Hexagonal TmNiGe from first principles

This crystal was modelled from TmAuGe (P63mc) by replacing Au by Ni.

How was it computed?
Our DFT code relaxed the cell in PBEsol, with our DFT code's soft PAW datasets, plane waves to 420 eV, Gaussian smearing of 0.1 eV. A copy was also relaxed with the hybrid HSE06 (our DFT code) and the machine-learned potential SevenNet-l3i5.

Computing times, on virtual CPUs of a shared AMD EPYC server
Method | k-points | One run
PBEsol (our DFT code) | 10×10×6 | 2 min on 2 CPUs
SCAN+rVV10 (VASP) | 10×10×6 | not given
HISS (our DFT code) | 8×8×5 | 3.8 min on 12 CPUs
HSE06 (our DFT code) | 8×8×5 | 2.3 min on 16 CPUs
SevenNet-l3i5 | n/a | under 1 s on 1 CPU
PBEsol+DMFT (w2dynamics) | 12×12×6 | not given
One run is the wall time to compute the 6-atom cell from scratch, at fixed geometry with those k-points, plus any analysis of its bands, orbitals and charges, which differs between methods. DMFT's k-points and times are for primitive cells, which can have fewer atoms, and one run covers its bands and all the iterations of its loop.

A machine-learned potential finds that this structure, once disturbed, distorts and gains at least 51 meV per atom. PBEsol: Without U the 4f levels lie too near the Fermi level. HSE06: An open 4f shell can settle in one of several states, which need not be the lowest. HSE06 tends to make a metal's bands too wide and its moments too large, so a GGA is often nearer to measurement. Bulk TmNiGe was computed with parallel spins. At its relaxed geometry under PBEsol, the lower of two antiparallel starts ends within 15 meV per magnetic atom, so the true order is left open.

Where are the atoms?
data_TmNiGe
_symmetry_space_group_name_H-M 'P63/mmc'
_symmetry_Int_Tables_number 194
_cell_length_a 4.131
_cell_length_b 4.131
_cell_length_c 7.059
_cell_angle_alpha 90
_cell_angle_beta 90
_cell_angle_gamma 120
loop_
_atom_site_label
_atom_site_fract_x
_atom_site_fract_y
_atom_site_fract_z
Ge1 0.3333 0.6667 0.25
Tm1 0 0 0
Ni1 0.6667 0.3333 0.25

What does the calculation predict?
Property | PBEsol | HSE06 | SevenNet-l3i5
Formation energy (eV/atom) | −0.688 | n/a | −0.794
Spin moment per atom (μB) | 0.48 | 0.66 | n/a
Volume per atom (Å³) | 17.39 | n/a | 17.78
Bulk modulus (GPa) | n/a | n/a | 95

It has no band gap in PBEsol, and the states at the Fermi level are mainly Tm f. It has none in HISS or HSE06 either. Dynamical mean-field theory (PBEsol+DMFT in w2dynamics; U = 8.5 eV and J = 0.93 eV on Ni d; no 4f states) describes the paramagnet at 600 K. Such results depend on U and J. The paramagnet is a Fermi liquid. It has a mass enhancement of 1.2 and no large unscreened d moment.

What is known of its stability?
At 0 K, SevenNet-l3i5 finds it unstable, with imaginary vibration at the zone centre (down to 40i cm⁻¹).